Relaxed structures: YSc2In2N5

A uniaxial stress strained YSc2In2N5 along [0001]. Positive strain is tensile. The atoms and the rest of the lattice relaxed, so that the only stress is the imposed one.

YSc2In2N5 (R3m), +0.75% uniaxial strain along [0001], relaxed in r2SCAN (VASP):
{"group": "R3m", "cell": {"a": 3.305, "c": 40.043}, "sites": [["In", "3a", 0, 0, 0.1993], ["In", "3a", 0, 0, 0.4019], ["N", "3a", 0, 0, 0.103], ["N", "3a", 0, 0, 0.2972], ["N", "3a", 0, 0, 0.4987], ["N", "3a", 0, 0, 0.7016], ["N", "3a", 0, 0, 0.9003], ["Sc", "3a", 0, 0, 0.5977], ["Sc", "3a", 0, 0, 0.8006], ["Y", "3a", 0, 0, 0.9998]]}

YSc2In2N5 (R3m), +0.75% uniaxial strain along [0001], relaxed in PBEsol (VASP):
{"group": "R3m", "cell": {"a": 3.289, "c": 39.712}, "sites": [["In", "3a", 0, 0, 0.5982], ["In", "3a", 0, 0, 0.8007], ["N", "3a", 0, 0, 0.0994], ["N", "3a", 0, 0, 0.2986], ["N", "3a", 0, 0, 0.5015], ["N", "3a", 0, 0, 0.7029], ["N", "3a", 0, 0, 0.8967], ["Sc", "3a", 0, 0, 0.1994], ["Sc", "3a", 0, 0, 0.4023], ["Y", "3a", 0, 0, 0.0003]]}

YSc2In2N5 (R3m), +1.5% uniaxial strain along [0001], relaxed in r2SCAN (VASP):
{"group": "R3m", "cell": {"a": 3.301, "c": 40.341}, "sites": [["In", "3a", 0, 0, 0.5981], ["In", "3a", 0, 0, 0.8007], ["N", "3a", 0, 0, 0.0997], ["N", "3a", 0, 0, 0.2984], ["N", "3a", 0, 0, 0.5013], ["N", "3a", 0, 0, 0.7028], ["N", "3a", 0, 0, 0.897], ["Sc", "3a", 0, 0, 0.1994], ["Sc", "3a", 0, 0, 0.4023], ["Y", "3a", 0, 0, 0.0002]]}

YSc2In2N5 (R3m), +1.5% uniaxial strain along [0001], relaxed in PBEsol (VASP):
{"group": "R3m", "cell": {"a": 3.285, "c": 40.007}, "sites": [["In", "3a", 0, 0, 0.5982], ["In", "3a", 0, 0, 0.8007], ["N", "3a", 0, 0, 0.0994], ["N", "3a", 0, 0, 0.2986], ["N", "3a", 0, 0, 0.5015], ["N", "3a", 0, 0, 0.7028], ["N", "3a", 0, 0, 0.8968], ["Sc", "3a", 0, 0, 0.1994], ["Sc", "3a", 0, 0, 0.4023], ["Y", "3a", 0, 0, 0.0003]]}

YSc2In2N5 (R3m), +2.25% uniaxial strain along [0001], relaxed in r2SCAN (VASP):
{"group": "R3m", "cell": {"a": 3.297, "c": 40.639}, "sites": [["In", "3a", 0, 0, 0.1993], ["In", "3a", 0, 0, 0.4018], ["N", "3a", 0, 0, 0.103], ["N", "3a", 0, 0, 0.2972], ["N", "3a", 0, 0, 0.4987], ["N", "3a", 0, 0, 0.7016], ["N", "3a", 0, 0, 0.9003], ["Sc", "3a", 0, 0, 0.5978], ["Sc", "3a", 0, 0, 0.8006], ["Y", "3a", 0, 0, 0.9998]]}

YSc2In2N5 (R3m), +2.25% uniaxial strain along [0001], relaxed in PBEsol (VASP):
{"group": "R3m", "cell": {"a": 3.28, "c": 40.303}, "sites": [["In", "3a", 0, 0, 0.1993], ["In", "3a", 0, 0, 0.4018], ["N", "3a", 0, 0, 0.1032], ["N", "3a", 0, 0, 0.2972], ["N", "3a", 0, 0, 0.4985], ["N", "3a", 0, 0, 0.7014], ["N", "3a", 0, 0, 0.9006], ["Sc", "3a", 0, 0, 0.5978], ["Sc", "3a", 0, 0, 0.8005], ["Y", "3a", 0, 0, 0.9997]]}

YSc2In2N5 (R3m), +2.25% uniaxial strain along [0001], other dimensions held, relaxed in r2SCAN (VASP):
{"group": "R3m", "cell": {"a": 3.31, "c": 40.639}, "sites": [["In", "3a", 0, 0, 0.1993], ["In", "3a", 0, 0, 0.4018], ["N", "3a", 0, 0, 0.103], ["N", "3a", 0, 0, 0.2972], ["N", "3a", 0, 0, 0.4987], ["N", "3a", 0, 0, 0.7015], ["N", "3a", 0, 0, 0.9003], ["Sc", "3a", 0, 0, 0.5978], ["Sc", "3a", 0, 0, 0.8006], ["Y", "3a", 0, 0, 0.9998]]}

YSc2In2N5 (R3m), +2.25% uniaxial strain along [0001], other dimensions held, relaxed in PBEsol (VASP):
{"group": "R3m", "cell": {"a": 3.294, "c": 40.303}, "sites": [["In", "3a", 0, 0, 0.5982], ["In", "3a", 0, 0, 0.8007], ["N", "3a", 0, 0, 0.0994], ["N", "3a", 0, 0, 0.2987], ["N", "3a", 0, 0, 0.5015], ["N", "3a", 0, 0, 0.7028], ["N", "3a", 0, 0, 0.8968], ["Sc", "3a", 0, 0, 0.1995], ["Sc", "3a", 0, 0, 0.4022], ["Y", "3a", 0, 0, 0.0003]]}
